Crystal record: NiAg2Hg (C2/m)

The starting structure is that of PdAu (R-3m), with Au replaced by equal parts of Ni and Hg and Pd replaced by Ag in one ordered arrangement.

We optimised the atoms and lattice with plane-wave PBE in VASP, keeping the symmetry. For comparison we relaxed it with the machine-learned potential MACE-MPA-0.

Computing times, on virtual CPUs of a shared server
Method | k-points | One run
PBE (VASP) | 13×13×8 | 3.9 min on 4 CPUs
MACE-MPA-0 | n/a | under 1 s on 1 CPU
One run is the wall time to compute the 4-atom cell from scratch, at fixed geometry with those k-points, plus any analysis of its bands, orbitals and charges, which differs between methods.

A machine-learned potential finds that this structure, once disturbed, distorts and gains at least 9 meV per atom. The density of states is a broadened average over interpolated bands, and can be 20% or more from the value at the Fermi level itself. The properties listed below are for a state with no moment on Ni. The Fermi velocity is from interpolated bands, which at times puts it 10 to 20% too low.

data_NiAg2Hg
_symmetry_space_group_name_H-M 'C2/m'
_symmetry_Int_Tables_number 12
_cell_length_a 10.061
_cell_length_b 2.984
_cell_length_c 4.74
_cell_angle_alpha 90
_cell_angle_beta 107.24
_cell_angle_gamma 90
loop_
_atom_site_label
_atom_site_fract_x
_atom_site_fract_y
_atom_site_fract_z
Ni1 0 0.5 0.5
Ag1 0.2313 0 0.7334
Hg1 0 0 0

Property | PBE | MACE-MPA-0
Formation energy (eV/atom) | 0.161 | 0.164
Volume per atom (Å³) | 16.99 | 17.11
Bulk modulus (GPa) | n/a | 84
Density of states at E_F (states/eV per atom) | 0.46 | n/a
Mean Fermi velocity (10⁵ m/s) | 6.5 | n/a

It has no band gap in PBE, and the states at the Fermi level are mainly Ni d.

At 0 K, MACE-MPA-0 finds it unstable, with imaginary vibration in a supercell of 32 atoms (down to 30i cm⁻¹). In PBE it is unstable against its elements.